Relaxed structures: TiCu2Al

In TiCu2Al, every Ti atom was replaced by Ni, Mo or Ta. Each began in the structure of TiCu2Al, and the atoms and the lattice relaxed within its symmetry.

TiCu2Al (P4/mmm), relaxed in r2SCAN (our DFT code):
{"group": "P4/mmm", "cell": {"a": 4.013, "c": 3.392}, "sites": [["Al", "1b", 0, 0, 0.5], ["Cu", "2f", 0, 0.5, 0], ["Ti", "1d", 0.5, 0.5, 0.5]]}

TiCu2Al (P4/mmm), relaxed in PBEsol (our DFT code):
{"group": "P4/mmm", "cell": {"a": 3.985, "c": 3.399}, "sites": [["Al", "1b", 0, 0, 0.5], ["Cu", "2f", 0, 0.5, 0], ["Ti", "1d", 0.5, 0.5, 0.5]]}

TiCu2Al (P4/mmm), relaxed in SG4 (VASP):
{"group": "P4/mmm", "cell": {"a": 3.99, "c": 3.408}, "sites": [["Al", "1b", 0, 0, 0.5], ["Cu", "2f", 0, 0.5, 0], ["Ti", "1d", 0.5, 0.5, 0.5]]}

TiCu2Al (P4/mmm), relaxed in LDA (GPAW):
{"group": "P4/mmm", "cell": {"a": 3.948, "c": 3.361}, "sites": [["Al", "1b", 0, 0, 0.5], ["Cu", "2f", 0, 0.5, 0], ["Ti", "1d", 0.5, 0.5, 0.5]]}

TiCu2Al (P4/mmm), relaxed in LAK (VASP):
{"group": "P4/mmm", "cell": {"a": 4.046, "c": 3.452}, "sites": [["Al", "1b", 0, 0, 0.5], ["Cu", "2f", 0, 0.5, 0], ["Ti", "1d", 0.5, 0.5, 0.5]]}

TiCu2Al (P4/mmm), relaxed in HSE06 (our DFT code):
{"group": "P4/mmm", "cell": {"a": 4.125, "c": 3.262}, "sites": [["Al", "1b", 0, 0, 0.5], ["Cu", "2f", 0, 0.5, 0], ["Ti", "1d", 0.5, 0.5, 0.5]]}

NiCu2Al (P4/mmm), relaxed in LAK (VASP):
{"group": "P4/mmm", "cell": {"a": 3.583, "c": 3.79}, "sites": [["Al", "1b", 0, 0, 0.5], ["Cu", "2f", 0, 0.5, 0], ["Ni", "1d", 0.5, 0.5, 0.5]]}

MoCu2Al (P4/mmm), relaxed in r2SCAN (our DFT code):
{"group": "P4/mmm", "cell": {"a": 3.712, "c": 3.853}, "sites": [["Al", "1b", 0, 0, 0.5], ["Cu", "2f", 0, 0.5, 0], ["Mo", "1d", 0.5, 0.5, 0.5]]}

MoCu2Al (P4/mmm), relaxed in PBEsol (our DFT code):
{"group": "P4/mmm", "cell": {"a": 3.712, "c": 3.807}, "sites": [["Al", "1b", 0, 0, 0.5], ["Cu", "2f", 0, 0.5, 0], ["Mo", "1d", 0.5, 0.5, 0.5]]}

MoCu2Al (P4/mmm), relaxed in LDA (GPAW):
{"group": "P4/mmm", "cell": {"a": 3.685, "c": 3.767}, "sites": [["Al", "1b", 0, 0, 0.5], ["Cu", "2f", 0, 0.5, 0], ["Mo", "1d", 0.5, 0.5, 0.5]]}

MoCu2Al (P4/mmm), relaxed in LAK (VASP):
{"group": "P4/mmm", "cell": {"a": 3.737, "c": 3.961}, "sites": [["Al", "1b", 0, 0, 0.5], ["Cu", "2f", 0, 0.5, 0], ["Mo", "1d", 0.5, 0.5, 0.5]]}

MoCu2Al (P4/mmm), relaxed in HSE06 (our DFT code):
{"group": "P4/mmm", "cell": {"a": 3.683, "c": 3.95}, "sites": [["Al", "1b", 0, 0, 0.5], ["Cu", "2f", 0, 0.5, 0], ["Mo", "1d", 0.5, 0.5, 0.5]]}

TaCu2Al (P4/mmm), relaxed in r2SCAN (our DFT code):
{"group": "P4/mmm", "cell": {"a": 3.847, "c": 3.793}, "sites": [["Al", "1b", 0, 0, 0.5], ["Cu", "2f", 0, 0.5, 0], ["Ta", "1d", 0.5, 0.5, 0.5]]}

TaCu2Al (P4/mmm), relaxed in PBEsol (our DFT code):
{"group": "P4/mmm", "cell": {"a": 3.84, "c": 3.765}, "sites": [["Al", "1b", 0, 0, 0.5], ["Cu", "2f", 0, 0.5, 0], ["Ta", "1d", 0.5, 0.5, 0.5]]}

TaCu2Al (P4/mmm), relaxed in SG4 (VASP):
{"group": "P4/mmm", "cell": {"a": 3.842, "c": 3.778}, "sites": [["Al", "1b", 0, 0, 0.5], ["Cu", "2f", 0, 0.5, 0], ["Ta", "1d", 0.5, 0.5, 0.5]]}

TaCu2Al (P4/mmm), relaxed in LDA (GPAW):
{"group": "P4/mmm", "cell": {"a": 3.81, "c": 3.728}, "sites": [["Al", "1b", 0, 0, 0.5], ["Cu", "2f", 0, 0.5, 0], ["Ta", "1d", 0.5, 0.5, 0.5]]}

TaCu2Al (P4/mmm), relaxed in LAK (VASP):
{"group": "P4/mmm", "cell": {"a": 3.87, "c": 3.908}, "sites": [["Al", "1b", 0, 0, 0.5], ["Cu", "2f", 0, 0.5, 0], ["Ta", "1d", 0.5, 0.5, 0.5]]}

TaCu2Al (P4/mmm), relaxed in HSE06 (our DFT code):
{"group": "P4/mmm", "cell": {"a": 3.808, "c": 3.952}, "sites": [["Al", "1b", 0, 0, 0.5], ["Cu", "2f", 0, 0.5, 0], ["Ta", "1d", 0.5, 0.5, 0.5]]}

NiCu2Al (P4/mmm), held on the lattice of TiCu2Al, spin-polarized, relaxed in r2SCAN (our DFT code):
{"group": "P4/mmm", "cell": {"a": 4.013, "c": 3.392}, "sites": [["Al", "1b", 0, 0, 0.5], ["Cu", "2f", 0, 0.5, 0], ["Ni", "1d", 0.5, 0.5, 0.5]]}

NiCu2Al (P4/mmm), held on the lattice of TiCu2Al, spin-polarized, relaxed in PBEsol (our DFT code):
{"group": "P4/mmm", "cell": {"a": 3.985, "c": 3.399}, "sites": [["Al", "1b", 0, 0, 0.5], ["Cu", "2f", 0, 0.5, 0], ["Ni", "1d", 0.5, 0.5, 0.5]]}

NiCu2Al (P4/mmm), held on the lattice of TiCu2Al, spin-polarized, relaxed in LDA (GPAW):
{"group": "P4/mmm", "cell": {"a": 3.947, "c": 3.361}, "sites": [["Al", "1b", 0, 0, 0.5], ["Cu", "2f", 0, 0.5, 0], ["Ni", "1d", 0.5, 0.5, 0.5]]}

NiCu2Al (P4/mmm), held on the lattice of TiCu2Al, spin-polarized, relaxed in LAK (VASP):
{"group": "P4/mmm", "cell": {"a": 4.047, "c": 3.453}, "sites": [["Al", "1b", 0, 0, 0.5], ["Cu", "2f", 0, 0.5, 0], ["Ni", "1d", 0.5, 0.5, 0.5]]}
